Relaxed structures: ScGaAl2O6

In ScGaAl2O6, a fraction x of the Al atoms was replaced by In. Every composition used one cell of 10 atoms with 2 of these sites, and the atoms and the lattice relaxed.

ScGaAlInO6 (R3), relaxed in LDA:
{"group": "R3", "cell": {"a": 5.114, "c": 13.597}, "sites": [["Al", "3a", 0, 0, 0.1493], ["Ga", "3a", 0, 0, 0.3582], ["In", "3a", 0, 0, 0.861], ["O", "9b", 0.0161, 0.6816, 0.7483], ["O", "9b", 0.0214, 0.2898, 0.2466], ["Sc", "3a", 0, 0, 0.6469]]}
